Relaxed structures: In3N2P

Films of In3N2P with (100) faces were cut to different thicknesses. Each has the bulk's composition, and bare surfaces. Indices refer to the conventional cell of the ordered crystal (Imm2). The in-plane lattice was held at the bulk's, and all atoms relaxed.

In3N2P (Imm2), relaxed in r2SCAN:
{"group": "Imm2", "cell": {"a": 3.737, "b": 11.271, "c": 5.262}, "sites": [["In", "2a", 0, 0, 0.9408], ["In", "4d", 0, 0.3144, 0.0275], ["N", "4d", 0, 0.1719, 0.7496], ["P", "2b", 0, 0.5, 0.7551]]}

In3N2P (Imm2), relaxed in PBEsol:
{"group": "Imm2", "cell": {"a": 3.72, "b": 11.23, "c": 5.251}, "sites": [["In", "2a", 0, 0, 0.0593], ["In", "4d", 0, 0.3144, 0.9726], ["N", "4d", 0, 0.1719, 0.2505], ["P", "2b", 0, 0.5, 0.2445]]}

In3N2P (Imm2), relaxed in r2SCAN+D4:
{"group": "Imm2", "cell": {"a": 3.726, "b": 11.241, "c": 5.245}, "sites": [["In", "2a", 0, 0, 0.0595], ["In", "4d", 0, 0.3143, 0.9724], ["N", "4d", 0, 0.172, 0.2506], ["P", "2b", 0, 0.5, 0.2446]]}

The (100) surface of In3N2P (Imm2), 3.7 Å film, relaxed in r2SCAN:
12
Lattice="11.2641 0 0 0 5.2638 0 0 0 14.8607" pbc="T T F"
P 0 1.531 5.602
In 2.002 2.445 6.793
In 9.262 2.445 6.793
N 3.842 1.524 6.916
N 7.422 1.524 6.916
In 0 5.007 7.36
In 5.632 2.375 7.501
N 1.79 4.156 7.945
N 9.474 4.156 7.945
In 3.63 5.076 8.068
In 7.634 5.076 8.068
P 5.632 4.163 9.259

The (100) surface of In3N2P (Imm2), 3.7 Å film, relaxed in PBEsol:
12
Lattice="11.2303 0 0 0 5.2511 0 0 0 14.8607" pbc="T T F"
P 0 1.532 5.611
In 1.992 2.438 6.816
In 9.239 2.438 6.816
N 3.834 1.517 6.889
N 7.396 1.517 6.889
In 0 4.998 7.362
In 5.615 2.372 7.499
N 1.781 4.143 7.972
N 9.449 4.143 7.972
In 3.623 5.064 8.045
In 7.607 5.064 8.045
P 5.615 4.157 9.25

The (100) surface of In3N2P (Imm2), 5.6 Å film, relaxed in r2SCAN:
18
Lattice="11.2641 0 0 0 5.2638 0 0 0 16.7207" pbc="T T F"
P 0 1.282 6.045
N 3.693 1.422 6.564
N 7.571 1.422 6.564
In 5.632 2.131 6.653
In 1.999 2.617 6.729
In 9.266 2.617 6.729
In 3.545 0.169 8.36
In 7.72 0.169 8.36
N 1.847 4.074 8.36
P 5.632 4.064 8.36
N 9.418 4.074 8.36
In 0 5.261 8.36
In 1.999 2.617 9.992
In 9.266 2.617 9.992
In 5.632 2.131 10.068
N 3.693 1.422 10.157
N 7.571 1.422 10.157
P 0 1.282 10.676

The (100) surface of In3N2P (Imm2), 5.6 Å film, relaxed in PBEsol:
18
Lattice="11.2303 0 0 0 5.2511 0 0 0 16.7207" pbc="T T F"
P 0 1.272 6.045
N 3.68 1.411 6.55
N 7.55 1.411 6.55
In 5.615 2.124 6.671
In 1.989 2.608 6.744
In 9.241 2.608 6.744
In 0 0.014 8.361
In 3.532 0.179 8.36
In 7.698 0.179 8.36
N 1.84 4.074 8.36
P 5.615 4.06 8.36
N 9.39 4.074 8.36
In 1.989 2.608 9.977
In 9.241 2.608 9.977
In 5.615 2.124 10.05
N 3.68 1.411 10.171
N 7.55 1.411 10.171
P 0 1.272 10.676

The (100) surface of In3N2P (Imm2), 7.4 Å film, relaxed in r2SCAN:
24
Lattice="11.2641 0 0 0 5.2638 0 0 0 18.5808" pbc="T T F"
P 0 1.304 5.908
N 3.71 1.401 6.64
N 7.555 1.401 6.64
In 5.632 2.142 6.772
In 1.988 2.559 6.779
In 9.276 2.559 6.779
In 0 5.128 8.097
N 1.885 4.043 8.327
N 9.379 4.043 8.327
In 3.555 0.168 8.378
In 7.709 0.168 8.378
P 5.632 4.035 8.431
P 0 1.403 10.15
In 2.077 2.8 10.203
In 9.187 2.8 10.203
N 3.747 1.411 10.254
N 7.517 1.411 10.254
In 5.632 2.496 10.484
In 0 4.774 11.809
In 3.644 5.191 11.802
In 7.62 5.191 11.802
N 1.922 4.033 11.941
N 9.342 4.033 11.941
P 5.632 3.936 12.673

The (100) surface of In3N2P (Imm2), 7.4 Å film, relaxed in PBEsol:
24
Lattice="11.2303 0 0 0 5.2511 0 0 0 18.5808" pbc="T T F"
P 0 1.292 5.919
N 3.697 1.39 6.628
N 7.533 1.39 6.628
In 5.615 2.136 6.791
In 1.978 2.547 6.803
In 9.253 2.547 6.803
In 0 5.123 8.107
N 1.879 4.039 8.335
N 9.351 4.039 8.335
In 3.543 0.173 8.378
In 7.687 0.173 8.378
P 5.615 4.031 8.431
P 0 1.406 10.15
N 3.736 1.413 10.246
N 7.494 1.413 10.246
In 2.072 2.799 10.203
In 9.159 2.799 10.203
In 5.615 2.498 10.474
In 0 4.762 11.79
In 3.638 5.172 11.778
In 7.593 5.172 11.778
N 1.918 4.016 11.953
N 9.312 4.016 11.953
P 5.615 3.917 12.662

The (100) surface of In3N2P (Imm2), 7.4 Å film, relaxed in r2SCAN+D4:
24
Lattice="11.2456 0 0 0 5.2444 0 0 0 18.5808" pbc="T T F"
P 0 1.296 5.909
N 3.702 1.393 6.637
N 7.543 1.393 6.637
In 5.623 2.133 6.768
In 1.984 2.552 6.778
In 9.261 2.552 6.778
In 0 5.111 8.099
N 1.882 4.028 8.329
N 9.364 4.028 8.329
In 3.549 0.169 8.38
In 7.697 0.169 8.38
P 5.623 4.019 8.431
P 0 1.397 10.15
In 2.074 2.791 10.201
In 9.172 2.791 10.201
N 3.741 1.406 10.252
N 7.505 1.406 10.252
In 5.623 2.489 10.482
In 0 4.755 11.813
In 3.638 5.175 11.803
In 7.607 5.175 11.803
N 1.92 4.016 11.944
N 9.325 4.016 11.944
P 5.623 3.918 12.672
